Relaxed structures: CaMg2AsBi

In CaMg2AsBi, one Bi atom in 9 was replaced by P, Ge or Sn. All runs used one cell of 45 atoms, in which the atoms and the lattice relaxed.

CaMg2AsBi (P3m1), relaxed in N12 (VASP):
{"group": "P3m1", "cell": {"a": 4.519, "c": 7.301}, "sites": [["As", "1b", "1/3", "2/3", 0.774], ["Bi", "1c", "2/3", "1/3", 0.2523], ["Ca", "1a", 0, 0, 0.9977], ["Mg", "1b", "1/3", "2/3", 0.409], ["Mg", "1c", "2/3", "1/3", 0.6603]]}

CaMg2AsBi (P3m1), relaxed in r2SCAN+SOC (our DFT code):
{"group": "P3m1", "cell": {"a": 4.544, "c": 7.419}, "sites": [["As", "1c", "2/3", "1/3", 0.2334], ["Bi", "1b", "1/3", "2/3", 0.7412], ["Ca", "1a", 0, 0, 0.9976], ["Mg", "1b", "1/3", "2/3", 0.3377], ["Mg", "1c", "2/3", "1/3", 0.5969]]}

CaMg2AsBi (P3m1), relaxed in HSE06 (our DFT code):
{"group": "P3m1", "cell": {"a": 4.552, "c": 7.421}, "sites": [["As", "1c", "2/3", "1/3", 0.2332], ["Bi", "1b", "1/3", "2/3", 0.7409], ["Ca", "1a", 0, 0, 0.998], ["Mg", "1b", "1/3", "2/3", 0.3377], ["Mg", "1c", "2/3", "1/3", 0.597]]}

P substituting for Bi in CaMg2AsBi (P3m1), 1 in 9, relaxed in r2SCAN (our DFT code):
{"group": "R3m", "cell": {"a": 13.562, "c": 22.135}, "sites": [["As", "9b", 0.11, 0.2201, 0.6983], ["As", "9b", 0.1102, 0.5551, 0.7008], ["As", "9b", 0.1105, 0.2211, 0.3673], ["Bi", "3a", 0, 0, 0.1965], ["Bi", "3a", 0, 0, 0.8642], ["Bi", "18c", 0.0009, 0.3319, 0.5306], ["Ca", "9b", 0.2107, 0.1054, 0.4488], ["Ca", "9b", 0.2207, 0.1104, 0.7778], ["Ca", "9b", 0.2219, 0.4437, 0.778], ["Mg", "3a", 0, 0, 0.3301], ["Mg", "3a", 0, 0, 0.6621], ["Mg", "3a", 0, 0, 0.9993], ["Mg", "9b", 0.1039, 0.2078, 0.5757], ["Mg", "9b", 0.1109, 0.5555, 0.9118], ["Mg", "9b", 0.111, 0.222, 0.9129], ["Mg", "18c", 0.0006, 0.3338, 0.6653], ["P", "3a", 0, 0, 0.5379]]}

P substituting for Bi in CaMg2AsBi (P3m1), 1 in 9, relaxed in PBEsol (our DFT code):
{"group": "R3m", "cell": {"a": 13.519, "c": 21.853}, "sites": [["As", "9b", 0.1098, 0.5549, 0.7028], ["As", "9b", 0.11, 0.22, 0.6995], ["As", "9b", 0.1105, 0.2211, 0.3686], ["Bi", "3a", 0, 0, 0.1944], ["Bi", "3a", 0, 0, 0.863], ["Bi", "18c", 0.001, 0.3322, 0.5291], ["Ca", "9b", 0.2091, 0.1046, 0.4489], ["Ca", "9b", 0.2205, 0.1102, 0.7774], ["Ca", "9b", 0.2216, 0.4432, 0.7775], ["Mg", "3a", 0, 0, 0.0002], ["Mg", "3a", 0, 0, 0.3299], ["Mg", "3a", 0, 0, 0.6623], ["Mg", "9b", 0.104, 0.2079, 0.5754], ["Mg", "9b", 0.1109, 0.2218, 0.9132], ["Mg", "9b", 0.1109, 0.5555, 0.9114], ["Mg", "18c", 0.0002, 0.3329, 0.9991], ["P", "3a", 0, 0, 0.5363]]}

P substituting for Bi in CaMg2AsBi (P3m1), 1 in 9, relaxed in N12 (VASP):
{"group": "R3m", "cell": {"a": 13.464, "c": 21.768}, "sites": [["As", "9b", 0.109, 0.5545, 0.7042], ["As", "9b", 0.1099, 0.2198, 0.6995], ["As", "9b", 0.1105, 0.221, 0.3693], ["Bi", "3a", 0, 0, 0.1933], ["Bi", "3a", 0, 0, 0.8624], ["Bi", "18c", 0.0006, 0.3352, 0.195], ["Ca", "9b", 0.2058, 0.1029, 0.4494], ["Ca", "9b", 0.2203, 0.1101, 0.7759], ["Ca", "9b", 0.2215, 0.443, 0.7761], ["Mg", "3a", 0, 0, 0.3286], ["Mg", "3a", 0, 0, 0.6611], ["Mg", "3a", 0, 0, 0.9999], ["Mg", "9b", 0.1033, 0.2066, 0.5764], ["Mg", "9b", 0.1106, 0.2212, 0.9156], ["Mg", "9b", 0.1111, 0.5555, 0.9131], ["Mg", "18c", 0.0003, 0.3342, 0.6647], ["P", "3a", 0, 0, 0.5375]]}

P substituting for Bi in CaMg2AsBi (P3m1), 1 in 9, relaxed in HSE06 (our DFT code):
{"group": "R3m", "cell": {"a": 13.573, "c": 22.143}, "sites": [["As", "9b", 0.11, 0.22, 0.0316], ["As", "9b", 0.1102, 0.5551, 0.0344], ["As", "9b", 0.1106, 0.2211, 0.7006], ["Bi", "3a", 0, 0, 0.1977], ["Bi", "3a", 0, 0, 0.5297], ["Bi", "18c", 0.001, 0.332, 0.8641], ["Ca", "9b", 0.2102, 0.1051, 0.7822], ["Ca", "9b", 0.2205, 0.1103, 0.111], ["Ca", "9b", 0.2218, 0.4435, 0.1112], ["Mg", "3a", 0, 0, 0.3329], ["Mg", "3a", 0, 0, 0.6632], ["Mg", "3a", 0, 0, 0.9952], ["Mg", "9b", 0.1038, 0.2077, 0.9089], ["Mg", "9b", 0.1109, 0.5555, 0.2449], ["Mg", "9b", 0.1109, 0.2218, 0.2463], ["Mg", "18c", 0.0006, 0.3339, 0.9987], ["P", "3a", 0, 0, 0.8711]]}

Ge substituting for Bi in CaMg2AsBi (P3m1), 1 in 9, relaxed in r2SCAN (our DFT code):
{"group": "R3m", "cell": {"a": 13.545, "c": 22.323}, "sites": [["As", "9b", 0.1106, 0.5553, 0.701], ["As", "9b", 0.1107, 0.2215, 0.6995], ["As", "9b", 0.1109, 0.5554, 0.0331], ["Bi", "3a", 0, 0, 0.1971], ["Bi", "3a", 0, 0, 0.8645], ["Bi", "18c", 0, 0.3349, 0.1975], ["Ca", "9b", 0.2096, 0.1048, 0.4484], ["Ca", "9b", 0.2201, 0.11, 0.7766], ["Ca", "9b", 0.2218, 0.4435, 0.7774], ["Ge", "3a", 0, 0, 0.5327], ["Mg", "3a", 0, 0, 0.3309], ["Mg", "3a", 0, 0, 0.6599], ["Mg", "3a", 0, 0, 0.9996], ["Mg", "9b", 0.1042, 0.2084, 0.5769], ["Mg", "9b", 0.11, 0.555, 0.9125], ["Mg", "9b", 0.1109, 0.2219, 0.9141], ["Mg", "18c", 0.001, 0.3337, 0.6653]]}

Ge substituting for Bi in CaMg2AsBi (P3m1), 1 in 9, relaxed in PBEsol (our DFT code):
{"group": "R3m", "cell": {"a": 13.534, "c": 21.913}, "sites": [["As", "9b", 0.1101, 0.555, 0.7031], ["As", "9b", 0.1106, 0.2213, 0.7008], ["As", "9b", 0.1108, 0.5554, 0.0346], ["Bi", "3a", 0, 0, 0.1952], ["Bi", "3a", 0, 0, 0.8635], ["Bi", "18c", 0.0018, 0.3336, 0.5292], ["Ca", "9b", 0.2096, 0.1048, 0.4485], ["Ca", "9b", 0.2198, 0.1099, 0.7765], ["Ca", "9b", 0.2215, 0.443, 0.7775], ["Ge", "3a", 0, 0, 0.5309], ["Mg", "3a", 0, 0, 0.0008], ["Mg", "3a", 0, 0, 0.3314], ["Mg", "3a", 0, 0, 0.66], ["Mg", "9b", 0.104, 0.208, 0.5758], ["Mg", "9b", 0.1099, 0.5549, 0.9117], ["Mg", "9b", 0.111, 0.2221, 0.9138], ["Mg", "18c", 0.0009, 0.3336, 0.666]]}

Ge substituting for Bi in CaMg2AsBi (P3m1), 1 in 9, relaxed in N12 (VASP):
{"group": "R3m", "cell": {"a": 13.444, "c": 21.97}, "sites": [["As", "9b", 0.1095, 0.5547, 0.0375], ["As", "9b", 0.1105, 0.5553, 0.3688], ["As", "9b", 0.1107, 0.2214, 0.0344], ["Bi", "3a", 0, 0, 0.1961], ["Bi", "3a", 0, 0, 0.5283], ["Bi", "18c", 0.002, 0.3342, 0.8619], ["Ca", "9b", 0.2077, 0.1039, 0.7816], ["Ca", "9b", 0.2197, 0.1098, 0.1078], ["Ca", "9b", 0.2217, 0.4433, 0.1089], ["Ge", "3a", 0, 0, 0.8641], ["Mg", "3a", 0, 0, 0.3332], ["Mg", "3a", 0, 0, 0.6638], ["Mg", "3a", 0, 0, 0.992], ["Mg", "9b", 0.1038, 0.2076, 0.9111], ["Mg", "9b", 0.1096, 0.5548, 0.2478], ["Mg", "9b", 0.1108, 0.2217, 0.25], ["Mg", "18c", 0.0009, 0.3337, 0.9978]]}

Ge substituting for Bi in CaMg2AsBi (P3m1), 1 in 9, relaxed in HSE06 (our DFT code):
{"group": "R3m", "cell": {"a": 13.567, "c": 22.313}, "sites": [["As", "9b", 0.1104, 0.5552, 0.7012], ["As", "9b", 0.1107, 0.2215, 0.6995], ["As", "9b", 0.1108, 0.5554, 0.033], ["Bi", "3a", 0, 0, 0.197], ["Bi", "3a", 0, 0, 0.8649], ["Bi", "18c", 0.0016, 0.3334, 0.5309], ["Ca", "9b", 0.2098, 0.1049, 0.4483], ["Ca", "9b", 0.2199, 0.11, 0.7766], ["Ca", "9b", 0.2217, 0.4434, 0.7775], ["Ge", "3a", 0, 0, 0.5326], ["Mg", "3a", 0, 0, 0.3308], ["Mg", "3a", 0, 0, 0.6596], ["Mg", "3a", 0, 0, 0.9998], ["Mg", "9b", 0.1043, 0.2086, 0.5768], ["Mg", "9b", 0.11, 0.555, 0.9123], ["Mg", "9b", 0.1109, 0.2219, 0.9141], ["Mg", "18c", 0.001, 0.3337, 0.6653]]}

Sn substituting for Bi in CaMg2AsBi (P3m1), 1 in 9, relaxed in r2SCAN (our DFT code):
{"group": "R3m", "cell": {"a": 13.596, "c": 22.373}, "sites": [["As", "9b", 0.1102, 0.5551, 0.0327], ["As", "9b", 0.1106, 0.5553, 0.3673], ["As", "9b", 0.1109, 0.5555, 0.7003], ["Bi", "3a", 0, 0, 0.1976], ["Bi", "3a", 0, 0, 0.8646], ["Bi", "18c", 0.0008, 0.3335, 0.5309], ["Ca", "9b", 0.2179, 0.1089, 0.4453], ["Ca", "9b", 0.221, 0.1105, 0.7774], ["Ca", "9b", 0.2222, 0.4444, 0.778], ["Mg", "3a", 0, 0, 0.332], ["Mg", "3a", 0, 0, 0.6619], ["Mg", "3a", 0, 0, 0.9989], ["Mg", "9b", 0.1085, 0.217, 0.5792], ["Mg", "9b", 0.1104, 0.5552, 0.9125], ["Mg", "9b", 0.111, 0.222, 0.9133], ["Mg", "18c", 0.0001, 0.334, 0.3319], ["Sn", "3a", 0, 0, 0.5301]]}

Sn substituting for Bi in CaMg2AsBi (P3m1), 1 in 9, relaxed in PBEsol (our DFT code):
{"group": "R3m", "cell": {"a": 13.548, "c": 22.09}, "sites": [["As", "9b", 0.1101, 0.5551, 0.0342], ["As", "9b", 0.1108, 0.5554, 0.702], ["As", "9b", 0.1108, 0.5554, 0.3688], ["Bi", "3a", 0, 0, 0.1962], ["Bi", "3a", 0, 0, 0.8632], ["Bi", "18c", 0.0011, 0.3335, 0.5294], ["Ca", "9b", 0.2182, 0.1091, 0.4449], ["Ca", "9b", 0.2208, 0.1104, 0.777], ["Ca", "9b", 0.2221, 0.4443, 0.7777], ["Mg", "3a", 0, 0, 0.3325], ["Mg", "3a", 0, 0, 0.6621], ["Mg", "3a", 0, 0, 0.9995], ["Mg", "9b", 0.1082, 0.2164, 0.579], ["Mg", "9b", 0.1102, 0.5551, 0.9124], ["Mg", "9b", 0.1111, 0.2221, 0.9134], ["Mg", "18c", 0.0002, 0.3342, 0.3322], ["Sn", "3a", 0, 0, 0.5283]]}

Sn substituting for Bi in CaMg2AsBi (P3m1), 1 in 9, relaxed in N12 (VASP):
{"group": "R3m", "cell": {"a": 13.49, "c": 22.034}, "sites": [["As", "9b", 0.1099, 0.555, 0.3686], ["As", "9b", 0.1106, 0.5553, 0.0364], ["As", "9b", 0.1108, 0.5554, 0.7027], ["Bi", "3a", 0, 0, 0.1959], ["Bi", "3a", 0, 0, 0.5291], ["Bi", "18c", 0.0011, 0.3337, 0.862], ["Ca", "9b", 0.2173, 0.1087, 0.7776], ["Ca", "9b", 0.2208, 0.1104, 0.1089], ["Ca", "9b", 0.2222, 0.1111, 0.443], ["Mg", "3a", 0, 0, 0.3318], ["Mg", "3a", 0, 0, 0.665], ["Mg", "3a", 0, 0, 0.9944], ["Mg", "9b", 0.108, 0.2159, 0.9139], ["Mg", "9b", 0.11, 0.555, 0.248], ["Mg", "9b", 0.1111, 0.2221, 0.2489], ["Mg", "18c", 0.0002, 0.3343, 0.6644], ["Sn", "3a", 0, 0, 0.861]]}

Sn substituting for Bi in CaMg2AsBi (P3m1), 1 in 9, relaxed in r2SCAN+SOC (our DFT code):
{"group": "R3m", "cell": {"a": 13.598, "c": 22.317}, "sites": [["As", "9b", 0.1101, 0.5551, 0.0327], ["As", "9b", 0.1106, 0.5553, 0.3672], ["As", "9b", 0.111, 0.5555, 0.7005], ["Bi", "3a", 0, 0, 0.1975], ["Bi", "3a", 0, 0, 0.8646], ["Bi", "18c", 0.001, 0.3339, 0.5308], ["Ca", "9b", 0.2173, 0.1086, 0.446], ["Ca", "9b", 0.2208, 0.1104, 0.7773], ["Ca", "9b", 0.222, 0.444, 0.7781], ["Mg", "3a", 0, 0, 0.3324], ["Mg", "3a", 0, 0, 0.6615], ["Mg", "3a", 0, 0, 0.9993], ["Mg", "9b", 0.1082, 0.2163, 0.5784], ["Mg", "9b", 0.1103, 0.5551, 0.9123], ["Mg", "9b", 0.111, 0.2221, 0.9132], ["Mg", "18c", 0, 0.3341, 0.3321], ["Sn", "3a", 0, 0, 0.53]]}

Sn substituting for Bi in CaMg2AsBi (P3m1), 1 in 9, relaxed in HSE06 (our DFT code):
{"group": "R3m", "cell": {"a": 13.609, "c": 22.385}, "sites": [["As", "9b", 0.1102, 0.5551, 0.366], ["As", "9b", 0.1106, 0.5553, 0.7007], ["As", "9b", 0.1109, 0.5554, 0.0337], ["Bi", "3a", 0, 0, 0.1981], ["Bi", "3a", 0, 0, 0.531], ["Bi", "18c", 0.0008, 0.3334, 0.8643], ["Ca", "9b", 0.2181, 0.109, 0.7784], ["Ca", "9b", 0.221, 0.1105, 0.1108], ["Ca", "9b", 0.2222, 0.4443, 0.1113], ["Mg", "3a", 0, 0, 0.3323], ["Mg", "3a", 0, 0, 0.6653], ["Mg", "3a", 0, 0, 0.9952], ["Mg", "9b", 0.1086, 0.2171, 0.9126], ["Mg", "9b", 0.1104, 0.5552, 0.2457], ["Mg", "9b", 0.111, 0.222, 0.2466], ["Mg", "18c", 0.0001, 0.3341, 0.6652], ["Sn", "3a", 0, 0, 0.8634]]}
